Crystal record: HfZrSn2S8 (P3m1)

The starting structure is that of SnS2 (P6_3mc), with 1/4 of the Sn replaced by Zr and 1/4 of the Sn replaced by Hf in one ordered arrangement.

How was it computed?
Structure relaxed by PBE+D3(BJ) in the program VASP. Also run on that structure: the hybrid HSE06@PBE (GPAW).

Computing times, on virtual CPUs of a shared server
Method | k-points | One run
PBE+D3(BJ) (VASP) | 9×9×1 | not given
GLLB-SC (GPAW) | 9×9×1 | 2.5 min on 2 CPUs
HSE06@PBE (GPAW) | 5×5×1 | 2.5 min on 4 CPUs
One run is the wall time to compute the 12-atom cell from scratch, at fixed geometry with those k-points, plus any analysis of its bands, orbitals and charges, which differs between methods.

The HSE06@PBE k-mesh misses a band edge, which was reached by a step of 0.27 eV along the PBE+D3(BJ) bands. The formation energy's elemental references include the S8 molecule.

Where are the atoms?
data_HfZrSn2S8
_symmetry_space_group_name_H-M 'P3m1'
_symmetry_Int_Tables_number 156
_cell_length_a 3.641
_cell_length_b 3.641
_cell_length_c 23.302
_cell_angle_alpha 90
_cell_angle_beta 90
_cell_angle_gamma 120
loop_
_atom_site_label
_atom_site_fract_x
_atom_site_fract_y
_atom_site_fract_z
S1 0.3333 0.6667 0.6254
S2 0.6667 0.3333 0.8747
S3 0 0 0.0023
S4 0 0 0.7485
S5 0.3333 0.6667 0.124
S6 0.6667 0.3333 0.3743
S7 0 0 0.5019
S8 0 0 0.2492
Zr1 0.6667 0.3333 0.1865
Sn1 0.3333 0.6667 0.9384
Sn2 0.3333 0.6667 0.438
Hf1 0.6667 0.3333 0.6869

What is known of its stability?
At 0 K, PBE+D3(BJ) finds no imaginary vibration at the zone centre.

What does the calculation predict?
Method | Band gap (eV) | Formation energy (eV/atom) | Volume per atom (Å³) | Bulk modulus (GPa)
PBE+D3(BJ) | 0.94 | −1.100 | 22.30 | 37
HSE06@PBE | 1.91 | n/a | n/a | n/a

In PBE+D3(BJ) the gap is indirect; the valence edge is mainly S p; the conduction edge is mainly Zr d and S p. mBJ in the program VASP has no result, as it failed a test of convergence.